Relaxed structures: Y2C3

Hydrostatic pressure was applied to Y2C3. The atoms and the lattice relaxed at each pressure.

Y2C3 (I-43d), relaxed in r2SCAN (VASP):
{"group": "I-43d", "cell": {"a": 8.243}, "sites": [["C", "24d", 0, 0.25, 0.7942], ["Y", "16c", 0.0501, 0.4499, 0.5501]]}

Y2C3 (I-43d), at 4 GPa, relaxed in r2SCAN (VASP):
{"group": "I-43d", "cell": {"a": 8.161}, "sites": [["C", "24d", 0, 0.25, 0.7934], ["Y", "16c", 0.0502, 0.4498, 0.5502]]}

Y2C3 (I-43d), at 4 GPa, relaxed in PBEsol (Quantum ESPRESSO):
{"group": "I-43d", "cell": {"a": 8.065}, "sites": [["C", "24d", 0, 0.25, 0.792], ["Y", "16c", 0.0504, 0.4496, 0.5504]]}

Y2C3 (I-43d), at 8 GPa, relaxed in r2SCAN (VASP):
{"group": "I-43d", "cell": {"a": 8.089}, "sites": [["C", "24d", 0, 0.25, 0.7928], ["Y", "16c", 0.0503, 0.4497, 0.5503]]}

Y2C3 (I-43d), at 8 GPa, relaxed in PBEsol (Quantum ESPRESSO):
{"group": "I-43d", "cell": {"a": 7.997}, "sites": [["C", "24d", 0, 0.25, 0.7914], ["Y", "16c", 0.0504, 0.4496, 0.5504]]}

Y2C3 (I-43d), at 16 GPa, relaxed in r2SCAN (VASP):
{"group": "I-43d", "cell": {"a": 7.966}, "sites": [["C", "24d", 0, 0.25, 0.7917], ["Y", "16c", 0.0504, 0.4496, 0.5504]]}

Y2C3 (I-43d), at 16 GPa, relaxed in PBEsol (Quantum ESPRESSO):
{"group": "I-43d", "cell": {"a": 7.88}, "sites": [["C", "24d", 0, 0.25, 0.7904], ["Y", "16c", 0.0504, 0.4496, 0.5504]]}
